Relaxed structures: GaAlAs2

Films of GaAlAs2 with (010) faces were cut to different thicknesses. Each has the bulk's composition, and bare surfaces. Indices refer to the conventional cell of the ordered crystal (Pmc21). On the hexagonal axes of the simpler crystal in which Al and Ga aren't told apart, (010) is of the type {10-10}. The in-plane lattice was held at the bulk's, and all atoms relaxed.

The (010) surface of GaAlAs2 (Pmc21), 6.9 Å film, relaxed in PBEsol (GPAW):
8
Lattice="6.6004 0 0 0 4.0162 0 0 0 17.6127" pbc="T T F"
As 0.785 0 6.216
Al 3.004 0 7.086
Ga 0.206 2.008 7.545
As 4.256 2.008 7.649
As 0.956 2.008 9.964
Ga 3.506 2.008 10.068
Al 6.304 0 10.527
As 4.085 0 11.396

The (010) surface of GaAlAs2 (Pmc21), 13.8 Å film, relaxed in PBEsol (GPAW):
16
Lattice="6.6004 0 0 0 4.0162 0 0 0 24.5368" pbc="T T F"
As 0.726 0 6.211
Al 2.947 0 7.055
Ga 0.162 2.008 7.547
As 4.212 2.008 7.623
As 0.863 2.008 9.934
Ga 3.34 2.008 9.975
Al 0.061 0 11.091
As 4.19 0 11.127
As 0.89 0 13.41
Al 3.361 0 13.446
Ga 0.039 2.008 14.562
As 4.164 2.008 14.603
As 0.912 2.008 16.914
Ga 3.462 2.008 16.99
Al 6.247 0 17.482
As 4.027 0 18.325

The (010) surface of GaAlAs2 (Pmc21), 20.8 Å film, relaxed in PBEsol (GPAW):
24
Lattice="6.6004 0 0 0 4.0162 0 0 0 31.4609" pbc="T T F"
As 0.71 0 6.205
Al 2.931 0 7.047
Ga 0.146 2.008 7.542
As 4.196 2.008 7.615
As 0.846 2.008 9.929
Ga 3.322 2.008 9.965
Al 0.049 0 11.09
As 4.176 0 11.115
As 0.862 0 13.412
Al 3.328 0 13.425
Ga 0.028 2.008 14.573
As 4.156 2.008 14.569
As 0.856 2.008 16.892
Ga 3.328 2.008 16.888
Al 0.028 0 18.036
As 4.162 0 18.049
As 0.876 0 20.345
Al 3.349 0 20.371
Ga 0.022 2.008 21.496
As 4.147 2.008 21.532
As 0.896 2.008 23.846
Ga 3.446 2.008 23.919
Al 6.231 0 24.414
As 4.01 0 25.255
